Relaxed structures: TaVMoO8

Hydrostatic pressure was applied to TaVMoO8. The atoms and the lattice relaxed at each pressure.

TaVMoO8 (Cm), at 2.5 GPa, relaxed in r2SCAN (VASP):
{"group": "Cm", "cell": {"a": 19.859, "b": 3.727, "c": 3.906, "beta": 90.39}, "sites": [["Mo", "2a", 0.4997, 0.5, 0.5684], ["O", "2a", 0.0911, 0, 0.5052], ["O", "2a", 0.1835, 0, 0.0115], ["O", "2a", 0.2151, 0.5, 0.4977], ["O", "2a", 0.2951, 0, 0.4856], ["O", "2a", 0.3141, 0.5, 0.9918], ["O", "2a", 0.4021, 0.5, 0.4889], ["O", "2a", 0.4947, 0, 0.5012], ["O", "2a", 0.4973, 0.5, 0.0073], ["Ta", "2a", 0.1898, 0, 0.5392], ["V", "2a", 0.3175, 0.5, 0.4033]]}

TaVMoO8 (Cm), at 2.5 GPa, relaxed in PBEsol (VASP):
{"group": "Cm", "cell": {"a": 19.886, "b": 3.727, "c": 3.872, "beta": 90.43}, "sites": [["Mo", "2a", 0, 0, 0.4355], ["O", "2a", 0.0028, 0, 0.9895], ["O", "2a", 0.0053, 0.5, 0.497], ["O", "2a", 0.0978, 0, 0.5094], ["O", "2a", 0.1859, 0, 0.0083], ["O", "2a", 0.205, 0.5, 0.5135], ["O", "2a", 0.2845, 0, 0.4999], ["O", "2a", 0.3178, 0.5, 0.9893], ["O", "2a", 0.4089, 0.5, 0.4929], ["Ta", "2a", 0.3098, 0.5, 0.4725], ["V", "2a", 0.1821, 0, 0.5923]]}

TaVMoO8 (Cm), at 5 GPa, relaxed in r2SCAN (VASP):
{"group": "Cm", "cell": {"a": 19.802, "b": 3.713, "c": 3.876, "beta": 90.41}, "sites": [["Mo", "2a", 0.4997, 0.5, 0.5688], ["O", "2a", 0.0911, 0, 0.5058], ["O", "2a", 0.1828, 0, 0.0125], ["O", "2a", 0.2154, 0.5, 0.498], ["O", "2a", 0.2954, 0, 0.4856], ["O", "2a", 0.314, 0.5, 0.9889], ["O", "2a", 0.4022, 0.5, 0.4894], ["O", "2a", 0.4946, 0, 0.5009], ["O", "2a", 0.4972, 0.5, 0.0111], ["Ta", "2a", 0.1899, 0, 0.5352], ["V", "2a", 0.3176, 0.5, 0.4039]]}

TaVMoO8 (Cm), at 5 GPa, relaxed in PBEsol (VASP):
{"group": "Cm", "cell": {"a": 19.818, "b": 3.712, "c": 3.847, "beta": 90.45}, "sites": [["Mo", "2a", 0, 0, 0.5655], ["O", "2a", 0.0911, 0, 0.5081], ["O", "2a", 0.1814, 0, 0.0111], ["O", "2a", 0.2158, 0.5, 0.5005], ["O", "2a", 0.2953, 0, 0.4861], ["O", "2a", 0.3141, 0.5, 0.9884], ["O", "2a", 0.4023, 0.5, 0.4909], ["O", "2a", 0.4945, 0, 0.5034], ["O", "2a", 0.4971, 0.5, 0.0143], ["Ta", "2a", 0.1903, 0, 0.5242], ["V", "2a", 0.318, 0.5, 0.4074]]}

TaVMoO8 (Cm), at 7.5 GPa, relaxed in r2SCAN (VASP):
{"group": "Cm", "cell": {"a": 19.739, "b": 3.699, "c": 3.853, "beta": 90.43}, "sites": [["Mo", "2a", 0.0003, 0, 0.4301], ["O", "2a", 0.0028, 0, 0.9853], ["O", "2a", 0.0056, 0.5, 0.4987], ["O", "2a", 0.0977, 0, 0.5104], ["O", "2a", 0.186, 0, 0.0143], ["O", "2a", 0.2043, 0.5, 0.5149], ["O", "2a", 0.2844, 0, 0.5019], ["O", "2a", 0.3178, 0.5, 0.9868], ["O", "2a", 0.4089, 0.5, 0.4933], ["Ta", "2a", 0.3101, 0.5, 0.4675], ["V", "2a", 0.1823, 0, 0.5967]]}

TaVMoO8 (Cm), at 7.5 GPa, relaxed in PBEsol (VASP):
{"group": "Cm", "cell": {"a": 19.75, "b": 3.697, "c": 3.826, "beta": 90.47}, "sites": [["Mo", "2a", 0.0001, 0, 0.5667], ["O", "2a", 0.0912, 0, 0.5089], ["O", "2a", 0.1807, 0, 0.0115], ["O", "2a", 0.2161, 0.5, 0.5007], ["O", "2a", 0.2956, 0, 0.4856], ["O", "2a", 0.3141, 0.5, 0.9853], ["O", "2a", 0.4024, 0.5, 0.4911], ["O", "2a", 0.4943, 0, 0.5036], ["O", "2a", 0.4971, 0.5, 0.0177], ["Ta", "2a", 0.1903, 0, 0.5222], ["V", "2a", 0.3181, 0.5, 0.4067]]}

TaVMoO8 (Cm), at 10 GPa, relaxed in r2SCAN (VASP):
{"group": "Cm", "cell": {"a": 19.677, "b": 3.685, "c": 3.833, "beta": 90.46}, "sites": [["Mo", "2a", 0.4997, 0.5, 0.5712], ["O", "2a", 0.0912, 0, 0.5075], ["O", "2a", 0.1817, 0, 0.0138], ["O", "2a", 0.2159, 0.5, 0.498], ["O", "2a", 0.296, 0, 0.4845], ["O", "2a", 0.314, 0.5, 0.9827], ["O", "2a", 0.4024, 0.5, 0.4898], ["O", "2a", 0.4943, 0, 0.5014], ["O", "2a", 0.4972, 0.5, 0.0179], ["Ta", "2a", 0.1899, 0, 0.5307], ["V", "2a", 0.3178, 0.5, 0.4026]]}

TaVMoO8 (Cm), at 10 GPa, relaxed in PBEsol (VASP):
{"group": "Cm", "cell": {"a": 19.685, "b": 3.683, "c": 3.807, "beta": 90.49}, "sites": [["Mo", "2a", 0.0001, 0, 0.5678], ["O", "2a", 0.0913, 0, 0.5096], ["O", "2a", 0.18, 0, 0.012], ["O", "2a", 0.2163, 0.5, 0.5006], ["O", "2a", 0.296, 0, 0.4851], ["O", "2a", 0.3141, 0.5, 0.9823], ["O", "2a", 0.4025, 0.5, 0.4912], ["O", "2a", 0.4941, 0, 0.5035], ["O", "2a", 0.4971, 0.5, 0.0206], ["Ta", "2a", 0.1904, 0, 0.5214], ["V", "2a", 0.3182, 0.5, 0.4059]]}
